La5Fe3Al2 (I213)

The starting structure is that of La5Ru3Al2 (I213), with Ru replaced by Fe.

VASP relaxed the atoms and the lattice in PBE, with PBE PAW potentials (Al, Fe_pv, La), a 520 eV cutoff, Gaussian smearing of 0.1 eV and 4×4×4 k-points along the computed cell's own vectors. The spins are collinear and spin–orbit coupling is left out, so no moment has an orbital part. An atom's moment is the part within a sphere round it, so the atoms' moments needn't add up to the cell's. In a test, a search of spin orders like the one below ended with antiparallel spins for three in four known antiferromagnets, and with parallel ones for seven in eight ferromagnets.

Computing times, on virtual CPUs of a shared Intel Xeon server
Method | k-points | Work | Runs | Total CPU time
PBE (VASP) | 4×4×4 | 1 cell of 20 atoms, relaxed | 4 | 18 h
A total includes any relaxation, mostly from another method's geometry, and further runs for band edges, spin states, other properties or references, whose cells and meshes can differ.

The PBE formation energy is against the pure elements, each relaxed by the same method, and has no fitted corrections. In a test on known compounds, such values lay typically 0.05 eV per atom from measured enthalpies, and over 0.18 in one case of ten. It doesn't show whether the crystal is stable against other compounds.

The crystal is cubic (I213). Its 20-atom cell in extended XYZ format, in Å:
20
Lattice="-4.8825 4.8825 4.8825 4.8825 -4.8825 4.8825 4.8825 4.8825 -4.8825" pbc="T T T"
Al 2.038 6.92 -2.038
Al 2.845 2.845 2.845
Al -2.038 2.038 6.92
Al 6.92 -2.038 2.038
Fe 3.528 4.883 -2.441
Fe 1.354 4.883 2.441
Fe -2.441 3.528 4.883
Fe 4.883 -2.441 3.528
Fe 2.441 1.354 4.883
Fe 4.883 2.441 1.354
La 4.327 0 2.441
La 0.555 0 7.324
La 2.441 4.327 0
La 0 2.441 4.327
La 7.324 0.555 0
La 0 7.324 0.555
La 0.994 0.994 0.994
La -0.994 3.889 0.994
La 0.994 -0.994 3.889
La 3.889 0.994 -0.994

Spin moments in μB, in the same order of atoms:
PBE: 0.00 0.00 0.00 0.00 0.00 0.00 0.00 0.00 0.00 0.00 0.00 0.00 0.00 0.00 0.00 0.00 0.00 0.00 0.00 0.00

Net spin moment of the 20-atom cell: PBE gives 0.00 μB
Formation energy: PBE gives −0.104 eV/atom
Volume: PBE gives 23.28 Å³ per atom

In PBE the state given has no atom with a moment of 0.1 μB or more, and no gap or one of under 0.1 eV. Its spins started with sizes of 3 μB on Fe. The crystal was first relaxed from a start with parallel spins, and two other patterns of signs were then tried at that geometry. The first state is the one given. The nearest other had antiparallel spins that cancel, and lay within 1 meV per atom of Fe of it, above or below. So small a difference leaves the true order open. The relaxation kept the symmetry of the atoms and their starting spins. Any distortions of under 0.02 Å were then averaged out.